Relaxed structures: Pt3SSe5

Biaxial strain was applied to Pt3SSe5 in the (0001) plane. Positive strain is tensile. The atoms and the rest of the lattice relaxed, so that the only stress is the imposed one.

Pt3SSe5 (P3m1), relaxed in LDA (SIESTA):
{"group": "P3m1", "cell": {"a": 3.703, "c": 14.405}, "sites": [["Pt", "1a", 0, 0, 0.0065], ["Pt", "1a", 0, 0, 0.3239], ["Pt", "1a", 0, 0, 0.6655], ["S", "1b", "1/3", "2/3", 0.2449], ["Se", "1b", "1/3", "2/3", 0.5743], ["Se", "1b", "1/3", "2/3", 0.9155], ["Se", "1c", "2/3", "1/3", 0.0978], ["Se", "1c", "2/3", "1/3", 0.4148], ["Se", "1c", "2/3", "1/3", 0.7568]]}

Pt3SSe5 (P3m1), +1% biaxial strain in the (0001) plane, relaxed in PBE+D3(BJ) (GPAW):
{"group": "P3m1", "cell": {"a": 3.779, "c": 14.11}, "sites": [["Pt", "1a", 0, 0, 0.0046], ["Pt", "1a", 0, 0, 0.3271], ["Pt", "1a", 0, 0, 0.6654], ["S", "1b", "1/3", "2/3", 0.2466], ["Se", "1b", "1/3", "2/3", 0.575], ["Se", "1b", "1/3", "2/3", 0.9145], ["Se", "1c", "2/3", "1/3", 0.095], ["Se", "1c", "2/3", "1/3", 0.416], ["Se", "1c", "2/3", "1/3", 0.7559]]}

Pt3SSe5 (P3m1), +1% biaxial strain in the (0001) plane, relaxed in rev-vdW-DF2 (VASP):
{"group": "P3m1", "cell": {"a": 3.788, "c": 14.632}, "sites": [["Pt", "1a", 0, 0, 0.005], ["Pt", "1a", 0, 0, 0.3266], ["Pt", "1a", 0, 0, 0.6655], ["S", "1b", "1/3", "2/3", 0.2482], ["Se", "1b", "1/3", "2/3", 0.5773], ["Se", "1b", "1/3", "2/3", 0.9171], ["Se", "1c", "2/3", "1/3", 0.0931], ["Se", "1c", "2/3", "1/3", 0.4134], ["Se", "1c", "2/3", "1/3", 0.7538]]}

Pt3SSe5 (P3m1), +1% biaxial strain in the (0001) plane, relaxed in LDA (SIESTA):
{"group": "P3m1", "cell": {"a": 3.74, "c": 14.169}, "sites": [["Pt", "1a", 0, 0, 0.0062], ["Pt", "1a", 0, 0, 0.3243], ["Pt", "1a", 0, 0, 0.6654], ["S", "1b", "1/3", "2/3", 0.2454], ["Se", "1b", "1/3", "2/3", 0.5742], ["Se", "1b", "1/3", "2/3", 0.9153], ["Se", "1c", "2/3", "1/3", 0.0975], ["Se", "1c", "2/3", "1/3", 0.415], ["Se", "1c", "2/3", "1/3", 0.7566]]}

Pt3SSe5 (P3m1), +2% biaxial strain in the (0001) plane, relaxed in PBE+D3(BJ) (GPAW):
{"group": "P3m1", "cell": {"a": 3.816, "c": 13.925}, "sites": [["Pt", "1a", 0, 0, 0.0045], ["Pt", "1a", 0, 0, 0.3273], ["Pt", "1a", 0, 0, 0.6653], ["S", "1b", "1/3", "2/3", 0.2471], ["Se", "1b", "1/3", "2/3", 0.5752], ["Se", "1b", "1/3", "2/3", 0.9147], ["Se", "1c", "2/3", "1/3", 0.0946], ["Se", "1c", "2/3", "1/3", 0.4159], ["Se", "1c", "2/3", "1/3", 0.7556]]}

Pt3SSe5 (P3m1), +2% biaxial strain in the (0001) plane, relaxed in rev-vdW-DF2 (VASP):
{"group": "P3m1", "cell": {"a": 3.826, "c": 14.4}, "sites": [["Pt", "1a", 0, 0, 0.0047], ["Pt", "1a", 0, 0, 0.327], ["Pt", "1a", 0, 0, 0.6654], ["S", "1b", "1/3", "2/3", 0.2485], ["Se", "1b", "1/3", "2/3", 0.5772], ["Se", "1b", "1/3", "2/3", 0.9168], ["Se", "1c", "2/3", "1/3", 0.0929], ["Se", "1c", "2/3", "1/3", 0.4137], ["Se", "1c", "2/3", "1/3", 0.7537]]}

Pt3SSe5 (P3m1), +2% biaxial strain in the (0001) plane, relaxed in LDA (SIESTA):
{"group": "P3m1", "cell": {"a": 3.777, "c": 13.941}, "sites": [["Pt", "1a", 0, 0, 0.0059], ["Pt", "1a", 0, 0, 0.3249], ["Pt", "1a", 0, 0, 0.6651], ["S", "1b", "1/3", "2/3", 0.246], ["Se", "1b", "1/3", "2/3", 0.5741], ["Se", "1b", "1/3", "2/3", 0.9152], ["Se", "1c", "2/3", "1/3", 0.0971], ["Se", "1c", "2/3", "1/3", 0.4153], ["Se", "1c", "2/3", "1/3", 0.7563]]}

Pt3SSe5 (P3m1), +3% biaxial strain in the (0001) plane, relaxed in rev-vdW-DF2 (VASP):
{"group": "P3m1", "cell": {"a": 3.863, "c": 14.187}, "sites": [["Pt", "1a", 0, 0, 0.0045], ["Pt", "1a", 0, 0, 0.3273], ["Pt", "1a", 0, 0, 0.6653], ["S", "1b", "1/3", "2/3", 0.2489], ["Se", "1b", "1/3", "2/3", 0.5772], ["Se", "1b", "1/3", "2/3", 0.9168], ["Se", "1c", "2/3", "1/3", 0.0926], ["Se", "1c", "2/3", "1/3", 0.4138], ["Se", "1c", "2/3", "1/3", 0.7535]]}

Pt3SSe5 (P3m1), +3% biaxial strain in the (0001) plane, relaxed in LDA (SIESTA):
{"group": "P3m1", "cell": {"a": 3.814, "c": 13.726}, "sites": [["Pt", "1a", 0, 0, 0.0057], ["Pt", "1a", 0, 0, 0.3252], ["Pt", "1a", 0, 0, 0.665], ["S", "1b", "1/3", "2/3", 0.2465], ["Se", "1b", "1/3", "2/3", 0.5742], ["Se", "1b", "1/3", "2/3", 0.9152], ["Se", "1c", "2/3", "1/3", 0.0968], ["Se", "1c", "2/3", "1/3", 0.4154], ["Se", "1c", "2/3", "1/3", 0.756]]}

Pt3SSe5 (P3m1), +3% biaxial strain in the (0001) plane, other dimensions held, relaxed in rev-vdW-DF2 (VASP):
{"group": "P3m1", "cell": {"a": 3.863, "c": 14.88}, "sites": [["Pt", "1a", 0, 0, 0.0049], ["Pt", "1a", 0, 0, 0.3267], ["Pt", "1a", 0, 0, 0.6657], ["S", "1b", "1/3", "2/3", 0.2512], ["Se", "1b", "1/3", "2/3", 0.5809], ["Se", "1b", "1/3", "2/3", 0.9204], ["Se", "1c", "2/3", "1/3", 0.0897], ["Se", "1c", "2/3", "1/3", 0.4099], ["Se", "1c", "2/3", "1/3", 0.7505]]}

Pt3SSe5 (P3m1), +3% biaxial strain in the (0001) plane, other dimensions held, relaxed in LDA (SIESTA):
{"group": "P3m1", "cell": {"a": 3.814, "c": 14.418}, "sites": [["Pt", "1a", 0, 0, 0.0071], ["Pt", "1a", 0, 0, 0.3234], ["Pt", "1a", 0, 0, 0.6656], ["S", "1b", "1/3", "2/3", 0.2476], ["Se", "1b", "1/3", "2/3", 0.5779], ["Se", "1b", "1/3", "2/3", 0.9196], ["Se", "1c", "2/3", "1/3", 0.0949], ["Se", "1c", "2/3", "1/3", 0.4105], ["Se", "1c", "2/3", "1/3", 0.7534]]}
